Relaxed structures: MgTiTa

In MgTiTa, one Ta atom in 8 was replaced by Sc, Mo or W. All runs used one cell of 24 atoms, in which the atoms and the lattice relaxed.

MgTiTa (P4/nmm), relaxed in HSE12:
{"group": "P4/nmm", "origin": 2, "cell": {"a": 3.295, "c": 10.648}, "sites": [["Mg", "2c", 0.25, 0.25, 0.0935], ["Ta", "2c", 0.25, 0.25, 0.424], ["Ti", "2c", 0.25, 0.25, 0.7182]]}

Sc substituting for Ta in MgTiTa (P4/nmm), 1 in 8, relaxed in r2SCAN:
{"group": "I4mm", "cell": {"a": 6.593, "c": 21.458}, "sites": [["Mg", "2a", 0, 0, 0.051], ["Mg", "2a", 0, 0, 0.5392], ["Mg", "4b", 0, 0.5, 0.0483], ["Mg", "8c", 0.2471, 0.2471, 0.9533], ["Sc", "2a", 0, 0, 0.2023], ["Ta", "2a", 0, 0, 0.7181], ["Ta", "4b", 0, 0.5, 0.2127], ["Ta", "8c", 0.2488, 0.2488, 0.7897], ["Ti", "2a", 0, 0, 0.3615], ["Ti", "2a", 0, 0, 0.8611], ["Ti", "4b", 0, 0.5, 0.3598], ["Ti", "8c", 0.2288, 0.2288, 0.6384]]}

Sc substituting for Ta in MgTiTa (P4/nmm), 1 in 8, relaxed in PBEsol:
{"group": "I4mm", "cell": {"a": 6.523, "c": 21.491}, "sites": [["Mg", "2a", 0, 0, 0.053], ["Mg", "2a", 0, 0, 0.5392], ["Mg", "4b", 0, 0.5, 0.0493], ["Mg", "8c", 0.2463, 0.2463, 0.952], ["Sc", "2a", 0, 0, 0.2025], ["Ta", "2a", 0, 0, 0.719], ["Ta", "4b", 0, 0.5, 0.2129], ["Ta", "8c", 0.2497, 0.2497, 0.2897], ["Ti", "2a", 0, 0, 0.361], ["Ti", "2a", 0, 0, 0.8597], ["Ti", "4b", 0, 0.5, 0.3591], ["Ti", "8c", 0.2267, 0.2267, 0.639]]}

Sc substituting for Ta in MgTiTa (P4/nmm), 1 in 8, relaxed in HSE06:
{"group": "I4mm", "cell": {"a": 6.616, "c": 21.381}, "sites": [["Mg", "2a", 0, 0, 0.0508], ["Mg", "2a", 0, 0, 0.5397], ["Mg", "4b", 0, 0.5, 0.0491], ["Mg", "8c", 0.2478, 0.2478, 0.9535], ["Sc", "2a", 0, 0, 0.2013], ["Ta", "2a", 0, 0, 0.7176], ["Ta", "4b", 0, 0.5, 0.2128], ["Ta", "8c", 0.2476, 0.2476, 0.7896], ["Ti", "2a", 0, 0, 0.3609], ["Ti", "2a", 0, 0, 0.8613], ["Ti", "4b", 0, 0.5, 0.3585], ["Ti", "8c", 0.2284, 0.2284, 0.6388]]}

Sc substituting for Ta in MgTiTa (P4/nmm), 1 in 8, relaxed in HSE12:
{"group": "I4mm", "cell": {"a": 6.631, "c": 21.236}, "sites": [["Mg", "2a", 0, 0, 0.0498], ["Mg", "2a", 0, 0, 0.5403], ["Mg", "4b", 0, 0.5, 0.0486], ["Mg", "8c", 0.2488, 0.2488, 0.9538], ["Sc", "2a", 0, 0, 0.2016], ["Ta", "2a", 0, 0, 0.7164], ["Ta", "4b", 0, 0.5, 0.2132], ["Ta", "8c", 0.2463, 0.2463, 0.7897], ["Ti", "2a", 0, 0, 0.361], ["Ti", "2a", 0, 0, 0.8624], ["Ti", "4b", 0, 0.5, 0.3582], ["Ti", "8c", 0.23, 0.23, 0.6387]]}

Mo substituting for Ta in MgTiTa (P4/nmm), 1 in 8, relaxed in r2SCAN:
{"group": "I4mm", "cell": {"a": 6.548, "c": 21.378}, "sites": [["Mg", "2a", 0, 0, 0.0431], ["Mg", "2a", 0, 0, 0.5522], ["Mg", "4b", 0, 0.5, 0.0484], ["Mg", "8c", 0.2485, 0.2485, 0.4538], ["Mo", "2a", 0, 0, 0.2131], ["Ta", "2a", 0, 0, 0.7093], ["Ta", "4b", 0, 0.5, 0.2111], ["Ta", "8c", 0.2482, 0.2482, 0.2861], ["Ti", "2a", 0, 0, 0.3609], ["Ti", "2a", 0, 0, 0.8596], ["Ti", "4b", 0, 0.5, 0.3593], ["Ti", "8c", 0.2379, 0.2379, 0.1412]]}

Mo substituting for Ta in MgTiTa (P4/nmm), 1 in 8, relaxed in PBEsol:
{"group": "I4mm", "cell": {"a": 6.481, "c": 21.428}, "sites": [["Mg", "2a", 0, 0, 0.0436], ["Mg", "2a", 0, 0, 0.5541], ["Mg", "4b", 0, 0.5, 0.0495], ["Mg", "8c", 0.248, 0.248, 0.4525], ["Mo", "2a", 0, 0, 0.2139], ["Ta", "2a", 0, 0, 0.709], ["Ta", "4b", 0, 0.5, 0.2115], ["Ta", "8c", 0.249, 0.249, 0.286], ["Ti", "2a", 0, 0, 0.3595], ["Ti", "2a", 0, 0, 0.8591], ["Ti", "4b", 0, 0.5, 0.3585], ["Ti", "8c", 0.2369, 0.2369, 0.1419]]}

Mo substituting for Ta in MgTiTa (P4/nmm), 1 in 8, relaxed in HSE06:
{"group": "I4mm", "cell": {"a": 6.542, "c": 21.47}, "sites": [["Mg", "2a", 0, 0, 0.0433], ["Mg", "2a", 0, 0, 0.5535], ["Mg", "4b", 0, 0.5, 0.0495], ["Mg", "8c", 0.2485, 0.2485, 0.4543], ["Mo", "2a", 0, 0, 0.2133], ["Ta", "2a", 0, 0, 0.7073], ["Ta", "4b", 0, 0.5, 0.2099], ["Ta", "8c", 0.247, 0.247, 0.2854], ["Ti", "2a", 0, 0, 0.3607], ["Ti", "2a", 0, 0, 0.8586], ["Ti", "4b", 0, 0.5, 0.3588], ["Ti", "8c", 0.2355, 0.2355, 0.1421]]}

Mo substituting for Ta in MgTiTa (P4/nmm), 1 in 8, relaxed in HSE12:
{"group": "I4mm", "cell": {"a": 6.544, "c": 21.413}, "sites": [["Mg", "2a", 0, 0, 0.0432], ["Mg", "2a", 0, 0, 0.5535], ["Mg", "4b", 0, 0.5, 0.0496], ["Mg", "8c", 0.2485, 0.2485, 0.4547], ["Mo", "2a", 0, 0, 0.2132], ["Ta", "2a", 0, 0, 0.7066], ["Ta", "4b", 0, 0.5, 0.2094], ["Ta", "8c", 0.2464, 0.2464, 0.2853], ["Ti", "2a", 0, 0, 0.361], ["Ti", "2a", 0, 0, 0.8587], ["Ti", "4b", 0, 0.5, 0.359], ["Ti", "8c", 0.2351, 0.2351, 0.142]]}

W substituting for Ta in MgTiTa (P4/nmm), 1 in 8, relaxed in r2SCAN:
{"group": "I4mm", "cell": {"a": 6.547, "c": 21.393}, "sites": [["Mg", "2a", 0, 0, 0.0432], ["Mg", "2a", 0, 0, 0.5515], ["Mg", "4b", 0, 0.5, 0.048], ["Mg", "8c", 0.2486, 0.2486, 0.4537], ["Ta", "2a", 0, 0, 0.7095], ["Ta", "4b", 0, 0.5, 0.211], ["Ta", "8c", 0.2487, 0.2487, 0.2864], ["Ti", "2a", 0, 0, 0.3601], ["Ti", "2a", 0, 0, 0.8598], ["Ti", "4b", 0, 0.5, 0.3598], ["Ti", "8c", 0.2387, 0.2387, 0.141], ["W", "2a", 0, 0, 0.214]]}

W substituting for Ta in MgTiTa (P4/nmm), 1 in 8, relaxed in PBEsol:
{"group": "I4mm", "cell": {"a": 6.481, "c": 21.443}, "sites": [["Mg", "2a", 0, 0, 0.0436], ["Mg", "2a", 0, 0, 0.5534], ["Mg", "4b", 0, 0.5, 0.0491], ["Mg", "8c", 0.248, 0.248, 0.4524], ["Ta", "2a", 0, 0, 0.7093], ["Ta", "4b", 0, 0.5, 0.2114], ["Ta", "8c", 0.2496, 0.2496, 0.2864], ["Ti", "2a", 0, 0, 0.3588], ["Ti", "2a", 0, 0, 0.8594], ["Ti", "4b", 0, 0.5, 0.3589], ["Ti", "8c", 0.2377, 0.2377, 0.1417], ["W", "2a", 0, 0, 0.2147]]}

W substituting for Ta in MgTiTa (P4/nmm), 1 in 8, relaxed in HSE06:
{"group": "I4mm", "cell": {"a": 6.546, "c": 21.45}, "sites": [["Mg", "2a", 0, 0, 0.0433], ["Mg", "2a", 0, 0, 0.5526], ["Mg", "4b", 0, 0.5, 0.0489], ["Mg", "8c", 0.2486, 0.2486, 0.4541], ["Ta", "2a", 0, 0, 0.7078], ["Ta", "4b", 0, 0.5, 0.2101], ["Ta", "8c", 0.2481, 0.2481, 0.2859], ["Ti", "2a", 0, 0, 0.3596], ["Ti", "2a", 0, 0, 0.859], ["Ti", "4b", 0, 0.5, 0.3592], ["Ti", "8c", 0.2368, 0.2368, 0.1418], ["W", "2a", 0, 0, 0.2143]]}

W substituting for Ta in MgTiTa (P4/nmm), 1 in 8, relaxed in HSE12:
{"group": "I4mm", "cell": {"a": 6.549, "c": 21.389}, "sites": [["Mg", "2a", 0, 0, 0.0432], ["Mg", "2a", 0, 0, 0.5525], ["Mg", "4b", 0, 0.5, 0.0489], ["Mg", "8c", 0.2486, 0.2486, 0.4545], ["Ta", "2a", 0, 0, 0.7069], ["Ta", "4b", 0, 0.5, 0.2097], ["Ta", "8c", 0.2477, 0.2477, 0.2858], ["Ti", "2a", 0, 0, 0.3599], ["Ti", "2a", 0, 0, 0.8592], ["Ti", "4b", 0, 0.5, 0.3594], ["Ti", "8c", 0.2365, 0.2365, 0.1417], ["W", "2a", 0, 0, 0.2142]]}
